Relaxed structures: Sc3InAl2N6

One point defect at a time was put into Sc3InAl2N6: N vacancy (next to 3 Al and 3 Sc); Al vacancy. The perfect cell has 36 atoms. Its lattice was held, and the atoms relaxed.

Sc3InAl2N6 (C2/m), relaxed in r2SCAN:
{"group": "C2/m", "cell": {"a": 13.452, "b": 3.123, "c": 6.199, "beta": 102.34}, "sites": [["Al", "4i", 0.1704, 0, 0.3416], ["In", "2b", 0, 0.5, 0], ["N", "4i", 0.0071, 0, 0.2629], ["N", "4i", 0.171, 0.5, 0.1006], ["N", "4i", 0.1725, 0.5, 0.5745], ["Sc", "2d", 0, 0.5, 0.5], ["Sc", "4i", 0.1683, 0, 0.8313]]}

Sc3InAl2N6 (C2/m), relaxed in r2SCAN+D3(BJ):
{"group": "C2/m", "cell": {"a": 13.401, "b": 3.111, "c": 6.175, "beta": 102.33}, "sites": [["Al", "4i", 0.1704, 0, 0.3415], ["In", "2b", 0, 0.5, 0], ["N", "4i", 0.0072, 0, 0.2629], ["N", "4i", 0.171, 0.5, 0.1008], ["N", "4i", 0.1724, 0.5, 0.5744], ["Sc", "2d", 0, 0.5, 0.5], ["Sc", "4i", 0.1681, 0, 0.8314]]}

A neutral N vacancy (next to 3 Al and 3 Sc) in Sc3InAl2N6 (C2/m), 36-atom cell, relaxed in r2SCAN:
35
Lattice="-1.3707 3.1234 6.0456 -6.7259 4.6851 -0.0507 -6.7259 -4.6851 -0.0507" pbc="T T T"
In -6.722 -3.125 -0.039
N -4.568 -0.001 0.589
N -11.303 1.558 0.563
N -4.568 3.12 0.592
Sc -9.218 -1.565 0.929
Sc -2.477 -0.006 0.993
Sc -9.22 1.57 0.966
N -6.97 -1.567 1.548
N -6.986 1.563 1.536
N -6.972 4.693 1.55
Al -11.611 -0.095 1.913
Al -4.888 -1.469 1.957
Al -4.899 1.565 2.039
N -9.658 0.012 2.523
N -9.658 3.111 2.519
N -2.907 1.559 2.56
Sc -7.402 -0.006 2.971
Sc -0.756 1.564 3.017
Sc -7.395 3.128 2.973
N -5.193 0.001 3.433
N -5.191 3.127 3.432
Al -9.831 1.559 3.932
Al -9.934 4.671 3.914
Al -3.206 3.14 3.964
N -7.827 -1.557 4.409
N -7.84 1.561 4.409
N -7.828 4.679 4.406
Sc -5.593 1.559 4.986
Sc -12.338 3.171 4.975
Sc -5.616 4.641 5.037
N -10.263 0.008 5.347
N -10.264 3.115 5.341
N -3.527 1.566 5.415
In -8.111 3.13 5.994
In -8.099 6.242 5.981

A neutral N vacancy (next to 3 Al and 3 Sc) in Sc3InAl2N6 (C2/m), 36-atom cell, relaxed in PBEsol:
35
Lattice="-1.3562 3.1153 6.02 -6.6996 4.673 -0.0606 -6.6996 -4.673 -0.0606" pbc="T T T"
In -6.7 -3.116 -0.052
N -11.25 1.553 0.538
N -4.543 0 0.575
N -4.543 3.114 0.574
Sc -9.176 -1.559 0.91
Sc -9.169 1.566 0.942
Sc -2.46 -0.01 0.984
N -6.944 -1.565 1.537
N -6.955 1.558 1.525
N -6.946 4.683 1.54
Al -4.867 -1.478 1.949
Al -11.564 -0.085 1.894
Al -4.88 1.559 2.023
N -9.607 0.012 2.49
N -2.885 1.556 2.539
N -9.606 3.103 2.487
Sc -7.37 -0.005 2.948
Sc -0.756 1.56 3.002
Sc -7.363 3.12 2.951
N -5.175 -0.001 3.42
N -5.173 3.119 3.418
Al -9.796 1.555 3.896
Al -3.187 3.132 3.946
Al -9.888 4.66 3.886
N -7.782 -1.554 4.375
N -7.8 1.558 4.375
N -7.783 4.67 4.373
Sc -12.29 3.169 4.947
Sc -5.571 1.555 4.96
Sc -5.594 4.624 5.019
N -10.221 0.006 5.311
N -10.221 3.107 5.307
N -3.508 1.561 5.389
In -8.058 6.228 5.948
In -8.071 3.119 5.958

A neutral N vacancy (next to 3 Al and 3 Sc) in Sc3InAl2N6 (C2/m), 36-atom cell, relaxed in r2SCAN+D3(BJ):
35
Lattice="-1.3648 3.1115 6.0221 -6.7004 4.6672 -0.0513 -6.7004 -4.6672 -0.0513" pbc="T T T"
In -6.697 -3.113 -0.041
N -4.55 -0.001 0.587
N -11.26 1.552 0.563
N -4.55 3.109 0.589
Sc -9.181 -1.559 0.925
Sc -2.466 -0.006 0.988
Sc -9.181 1.563 0.959
N -6.943 -1.561 1.542
N -6.959 1.557 1.529
N -6.945 4.675 1.544
Al -11.567 -0.091 1.906
Al -4.869 -1.467 1.952
Al -4.881 1.558 2.029
N -9.62 0.012 2.512
N -9.621 3.099 2.509
N -2.895 1.553 2.55
Sc -7.375 -0.005 2.958
Sc -0.749 1.558 3.005
Sc -7.368 3.116 2.961
N -5.174 0 3.419
N -5.172 3.116 3.418
Al -9.797 1.553 3.915
Al -3.193 3.127 3.949
Al -9.895 4.654 3.899
N -7.797 -1.552 4.391
N -7.81 1.555 4.391
N -7.798 4.662 4.388
Sc -5.575 1.553 4.967
Sc -12.292 3.157 4.953
Sc -5.596 4.625 5.015
N -10.223 0.008 5.324
N -10.224 3.103 5.319
N -3.513 1.56 5.392
In -8.079 3.118 5.97
In -8.067 6.219 5.958

A neutral Al vacancy in Sc3InAl2N6 (C2/m), 36-atom cell, relaxed in r2SCAN:
35
Lattice="-1.3707 3.1234 6.0456 -6.7259 4.6851 -0.0507 -6.7259 -4.6851 -0.0507" pbc="T T T"
In -6.726 3.119 -0.042
N -4.565 3.102 0.523
N -4.583 0.024 0.582
N -11.308 1.561 0.571
Sc -9.186 -1.555 0.837
Sc -2.491 -0.004 0.996
Sc -9.27 1.55 1.099
N -7.015 -1.555 1.52
N -6.993 4.676 1.539
N -6.982 1.563 1.564
Al -11.609 0.039 2.007
Al -4.898 1.549 2.006
Al -4.897 -1.595 2.079
N -9.612 -0.147 2.407
N -2.921 1.57 2.547
N -9.628 3.256 2.453
Sc -7.458 0.017 2.997
Sc -0.742 1.568 3.006
Sc -7.438 3.1 3.006
N -12.076 1.566 3.336
N -5.188 -0.016 3.439
N -5.181 3.135 3.415
Al -3.195 3.176 3.915
Al -9.927 4.635 3.952
N -7.84 -1.559 4.4
N -7.846 4.684 4.403
N -7.588 1.564 4.452
Sc -12.274 3.097 4.909
Sc -5.56 4.719 4.929
Sc -5.56 1.558 5.011
N -10.273 -0.153 5.443
N -3.504 1.554 5.426
N -10.283 3.299 5.499
In -8.103 0.015 5.961
In -8.121 3.111 5.968

A neutral Al vacancy in Sc3InAl2N6 (C2/m), 36-atom cell, relaxed in PBEsol:
35
Lattice="-1.3562 3.1153 6.02 -6.6996 4.673 -0.0606 -6.6996 -4.673 -0.0606" pbc="T T T"
In -6.7 3.111 -0.051
N -11.26 1.557 0.543
N -4.541 3.097 0.52
N -4.56 0.02 0.571
Sc -9.142 -1.552 0.816
Sc -2.475 -0.004 0.986
Sc -9.23 1.547 1.08
N -6.985 -1.55 1.512
N -6.966 4.663 1.529
N -6.959 1.558 1.551
Al -11.561 0.032 1.977
Al -4.878 1.547 1.992
Al -4.877 -1.586 2.059
N -9.562 -0.143 2.381
N -9.578 3.243 2.426
N -2.896 1.564 2.53
Sc -7.428 0.017 2.974
Sc -0.732 1.563 2.993
Sc -7.409 3.092 2.983
N -12.024 1.561 3.314
N -5.17 -0.013 3.421
N -5.164 3.124 3.4
Al -3.175 3.16 3.9
Al -9.882 4.63 3.919
N -7.796 -1.557 4.367
N -7.556 1.56 4.415
N -7.801 4.674 4.37
Sc -12.222 3.09 4.872
Sc -5.535 4.706 4.904
Sc -5.536 1.554 4.985
N -10.23 -0.144 5.407
N -3.486 1.553 5.398
N -10.239 3.285 5.462
In -8.063 0.015 5.925
In -8.082 3.103 5.931

A neutral Al vacancy in Sc3InAl2N6 (C2/m), 36-atom cell, relaxed in r2SCAN+D3(BJ):
35
Lattice="-1.3648 3.1115 6.0221 -6.7004 4.6672 -0.0513 -6.7004 -4.6672 -0.0513" pbc="T T T"
In -6.7 3.107 -0.043
N -4.548 3.091 0.526
N -4.566 0.023 0.58
N -11.265 1.555 0.565
Sc -9.149 -1.55 0.83
Sc -2.48 -0.004 0.991
Sc -9.233 1.545 1.094
N -6.986 -1.549 1.515
N -6.965 4.658 1.533
N -6.956 1.557 1.556
Al -11.564 0.036 1.996
Al -4.881 1.544 1.999
Al -4.879 -1.587 2.069
N -9.575 -0.145 2.399
N -9.591 3.241 2.445
N -2.908 1.563 2.538
Sc -7.432 0.017 2.984
Sc -0.738 1.562 2.994
Sc -7.411 3.089 2.993
N -12.026 1.56 3.322
N -5.169 -0.014 3.424
N -5.162 3.121 3.401
Al -3.183 3.161 3.902
Al -9.889 4.62 3.935
N -7.809 -1.554 4.383
N -7.565 1.558 4.433
N -7.814 4.667 4.385
Sc -12.229 3.086 4.889
Sc -5.541 4.7 4.91
Sc -5.541 1.551 4.992
N -10.233 -0.149 5.417
N -3.489 1.549 5.403
N -10.242 3.284 5.473
In -8.072 0.015 5.937
In -8.09 3.099 5.943
